Relaxed structures: Co15Al4

In Co15Al4, every Co atom was replaced by Ni or Ir. Each began in the structure of Co15Al4, and the atoms and the lattice relaxed within its symmetry.

Ni15Al4 (P4/mmm), spin-polarized, relaxed in PBEsol (VASP):
{"group": "P4/mmm", "cell": {"a": 3.525, "c": 17.016}, "sites": [["Al", "2g", 0, 0, 0.1904], ["Al", "2g", 0, 0, 0.3971], ["Ni", "1c", 0.5, 0.5, 0], ["Ni", "2e", 0, 0.5, 0.5], ["Ni", "2h", 0.5, 0.5, 0.1909], ["Ni", "2h", 0.5, 0.5, 0.3967], ["Ni", "4i", 0, 0.5, 0.088], ["Ni", "4i", 0, 0.5, 0.2936]]}

Ir15Al4 (P4/mmm), held on the lattice of Co15Al4, relaxed in PBEsol (VASP):
{"group": "P4/mmm", "cell": {"a": 3.546, "c": 16.946}, "sites": [["Al", "2g", 0, 0, 0.1926], ["Al", "2g", 0, 0, 0.3977], ["Ir", "1c", 0.5, 0.5, 0], ["Ir", "2e", 0, 0.5, 0.5], ["Ir", "2h", 0.5, 0.5, 0.1943], ["Ir", "2h", 0.5, 0.5, 0.398], ["Ir", "4i", 0, 0.5, 0.0917], ["Ir", "4i", 0, 0.5, 0.2956]]}
